Relaxed structures: Co5PdAl6

A uniaxial stress strained Co5PdAl6 along [010]. Positive strain is tensile. Indices refer to the conventional cell of the ordered crystal (Cmmm). On the cubic axes of the simpler crystal in which Co and Pd aren't told apart, [010] is of the type <110>. The atoms and the rest of the lattice relaxed, so that the only stress is the imposed one.

Co5PdAl6 (Cmmm), spin-polarized, relaxed in PBEsol (VASP):
{"group": "Cmmm", "cell": {"a": 4.04, "b": 12.124, "c": 5.764}, "sites": [["Al", "4l", 0, 0.5, 0.2373], ["Al", "8n", 0, 0.1713, 0.2444], ["Co", "2a", 0, 0, 0], ["Co", "4i", 0, 0.3347, 0], ["Co", "4j", 0, 0.3338, 0.5], ["Pd", "2d", 0, 0, 0.5]]}

Co5PdAl6 (Cmmm), +0.5% uniaxial strain along [010], spin-polarized, relaxed in PBEsol (VASP):
{"group": "Cmmm", "cell": {"a": 4.048, "b": 12.185, "c": 5.732}, "sites": [["Al", "4l", 0, 0.5, 0.2374], ["Al", "8n", 0, 0.1714, 0.2445], ["Co", "2a", 0, 0, 0], ["Co", "4i", 0, 0.3348, 0], ["Co", "4j", 0, 0.3339, 0.5], ["Pd", "2d", 0, 0, 0.5]]}

Co5PdAl6 (Cmmm), +1% uniaxial strain along [010], spin-polarized, relaxed in PBEsol (VASP):
{"group": "Cmmm", "cell": {"a": 4.055, "b": 12.245, "c": 5.704}, "sites": [["Al", "4l", 0, 0.5, 0.2375], ["Al", "8n", 0, 0.1715, 0.2446], ["Co", "2a", 0, 0, 0], ["Co", "4i", 0, 0.3349, 0], ["Co", "4j", 0, 0.334, 0.5], ["Pd", "2d", 0, 0, 0.5]]}

Co5PdAl6 (Cmmm), +1.5% uniaxial strain along [010], spin-polarized, relaxed in PBEsol (VASP):
{"group": "Cmmm", "cell": {"a": 4.059, "b": 12.306, "c": 5.682}, "sites": [["Al", "4l", 0, 0.5, 0.2377], ["Al", "8n", 0, 0.1715, 0.2447], ["Co", "2a", 0, 0, 0], ["Co", "4i", 0, 0.3349, 0], ["Co", "4j", 0, 0.334, 0.5], ["Pd", "2d", 0, 0, 0.5]]}

Co5PdAl6 (Cmmm), +1.5% uniaxial strain along [010], other dimensions held, spin-polarized, relaxed in PBEsol (VASP):
{"group": "Cmmm", "cell": {"a": 4.04, "b": 12.306, "c": 5.764}, "sites": [["Al", "4l", 0, 0.5, 0.237], ["Al", "8n", 0, 0.1714, 0.2446], ["Co", "2a", 0, 0, 0], ["Co", "4i", 0, 0.3348, 0], ["Co", "4j", 0, 0.3339, 0.5], ["Pd", "2d", 0, 0, 0.5]]}
